Relaxed structures: Zn3Ga2O6

In Zn3Ga2O6, every Ga atom was replaced by Al, Sc or In. Each began in the structure of Zn3Ga2O6, and the atoms and the lattice relaxed within its symmetry.

Zn3Ga2O6 (R3m), relaxed in r2SCAN:
{"group": "R3m", "cell": {"a": 3.185, "c": 41.495}, "sites": [["Ga", "3a", 0, 0, 0.0013], ["Ga", "3a", 0, 0, 0.1361], ["O", "3a", 0, 0, 0.088], ["O", "3a", 0, 0, 0.1843], ["O", "3a", 0, 0, 0.3118], ["O", "3a", 0, 0, 0.6908], ["O", "3a", 0, 0, 0.8028], ["O", "3a", 0, 0, 0.9148], ["Zn", "3a", 0, 0, 0.2644], ["Zn", "3a", 0, 0, 0.7382], ["Zn", "3a", 0, 0, 0.8674]]}

Zn3Ga2O6 (R3m), relaxed in r2SCAN+rVV10:
{"group": "R3m", "cell": {"a": 3.176, "c": 41.385}, "sites": [["Ga", "3a", 0, 0, 0.0013], ["Ga", "3a", 0, 0, 0.1361], ["O", "3a", 0, 0, 0.0879], ["O", "3a", 0, 0, 0.1843], ["O", "3a", 0, 0, 0.3118], ["O", "3a", 0, 0, 0.6908], ["O", "3a", 0, 0, 0.8028], ["O", "3a", 0, 0, 0.9148], ["Zn", "3a", 0, 0, 0.2644], ["Zn", "3a", 0, 0, 0.7382], ["Zn", "3a", 0, 0, 0.8674]]}

Zn3Al2O6 (R3m), relaxed in r2SCAN+rVV10:
{"group": "R3m", "cell": {"a": 3.093, "c": 41.316}, "sites": [["Al", "3a", 0, 0, 0.0019], ["Al", "3a", 0, 0, 0.1359], ["O", "3a", 0, 0, 0.0894], ["O", "3a", 0, 0, 0.182], ["O", "3a", 0, 0, 0.3131], ["O", "3a", 0, 0, 0.6904], ["O", "3a", 0, 0, 0.8023], ["O", "3a", 0, 0, 0.9142], ["Zn", "3a", 0, 0, 0.2656], ["Zn", "3a", 0, 0, 0.7381], ["Zn", "3a", 0, 0, 0.867]]}

Zn3Sc2O6 (R3m), relaxed in r2SCAN:
{"group": "R3m", "cell": {"a": 3.33, "c": 41.718}, "sites": [["O", "3a", 0, 0, 0.0839], ["O", "3a", 0, 0, 0.1964], ["O", "3a", 0, 0, 0.3092], ["O", "3a", 0, 0, 0.6899], ["O", "3a", 0, 0, 0.8122], ["O", "3a", 0, 0, 0.9143], ["Sc", "3a", 0, 0, 0.8635], ["Sc", "3a", 0, 0, 0.9998], ["Zn", "3a", 0, 0, 0.1311], ["Zn", "3a", 0, 0, 0.2627], ["Zn", "3a", 0, 0, 0.7369]]}

Zn3Sc2O6 (R3m), relaxed in r2SCAN+rVV10:
{"group": "R3m", "cell": {"a": 3.323, "c": 41.571}, "sites": [["O", "3a", 0, 0, 0.0857], ["O", "3a", 0, 0, 0.1879], ["O", "3a", 0, 0, 0.31], ["O", "3a", 0, 0, 0.6908], ["O", "3a", 0, 0, 0.8037], ["O", "3a", 0, 0, 0.9161], ["Sc", "3a", 0, 0, 0.0001], ["Sc", "3a", 0, 0, 0.1365], ["Zn", "3a", 0, 0, 0.263], ["Zn", "3a", 0, 0, 0.7374], ["Zn", "3a", 0, 0, 0.8689]]}

Zn3In2O6 (R3m), relaxed in r2SCAN:
{"group": "R3m", "cell": {"a": 3.409, "c": 41.713}, "sites": [["In", "3a", 0, 0, 0.0004], ["In", "3a", 0, 0, 0.8631], ["O", "3a", 0, 0, 0.0839], ["O", "3a", 0, 0, 0.1951], ["O", "3a", 0, 0, 0.3088], ["O", "3a", 0, 0, 0.6913], ["O", "3a", 0, 0, 0.8103], ["O", "3a", 0, 0, 0.9152], ["Zn", "3a", 0, 0, 0.1311], ["Zn", "3a", 0, 0, 0.2623], ["Zn", "3a", 0, 0, 0.7384]]}

Zn3In2O6 (R3m), relaxed in r2SCAN+rVV10:
{"group": "R3m", "cell": {"a": 3.401, "c": 41.533}, "sites": [["In", "3a", 0, 0, 0.0005], ["In", "3a", 0, 0, 0.8631], ["O", "3a", 0, 0, 0.0839], ["O", "3a", 0, 0, 0.1948], ["O", "3a", 0, 0, 0.3088], ["O", "3a", 0, 0, 0.6914], ["O", "3a", 0, 0, 0.8102], ["O", "3a", 0, 0, 0.9152], ["Zn", "3a", 0, 0, 0.1312], ["Zn", "3a", 0, 0, 0.2623], ["Zn", "3a", 0, 0, 0.7386]]}

Zn3Al2O6 (R3m), held on the lattice of Zn3Ga2O6, relaxed in r2SCAN:
{"group": "R3m", "cell": {"a": 3.185, "c": 41.495}, "sites": [["Al", "3a", 0, 0, 0.0019], ["Al", "3a", 0, 0, 0.1359], ["O", "3a", 0, 0, 0.0894], ["O", "3a", 0, 0, 0.1822], ["O", "3a", 0, 0, 0.3132], ["O", "3a", 0, 0, 0.6905], ["O", "3a", 0, 0, 0.8024], ["O", "3a", 0, 0, 0.9144], ["Zn", "3a", 0, 0, 0.265], ["Zn", "3a", 0, 0, 0.7387], ["Zn", "3a", 0, 0, 0.8663]]}

Zn3Al2O6 (R3m), held on the lattice of Zn3Ga2O6, relaxed in PBEsol:
{"group": "R3m", "cell": {"a": 3.19, "c": 41.443}, "sites": [["Al", "3a", 0, 0, 0.0018], ["Al", "3a", 0, 0, 0.1359], ["O", "3a", 0, 0, 0.0892], ["O", "3a", 0, 0, 0.1824], ["O", "3a", 0, 0, 0.3132], ["O", "3a", 0, 0, 0.6904], ["O", "3a", 0, 0, 0.8025], ["O", "3a", 0, 0, 0.9145], ["Zn", "3a", 0, 0, 0.265], ["Zn", "3a", 0, 0, 0.7386], ["Zn", "3a", 0, 0, 0.8664]]}

Zn3Al2O6 (R3m), held on the lattice of Zn3Ga2O6, relaxed in r2SCAN+rVV10:
{"group": "R3m", "cell": {"a": 3.176, "c": 41.385}, "sites": [["Al", "3a", 0, 0, 0.8641], ["Al", "3a", 0, 0, 0.9981], ["O", "3a", 0, 0, 0.0856], ["O", "3a", 0, 0, 0.1975], ["O", "3a", 0, 0, 0.3095], ["O", "3a", 0, 0, 0.6868], ["O", "3a", 0, 0, 0.8177], ["O", "3a", 0, 0, 0.9107], ["Zn", "3a", 0, 0, 0.1336], ["Zn", "3a", 0, 0, 0.2613], ["Zn", "3a", 0, 0, 0.735]]}
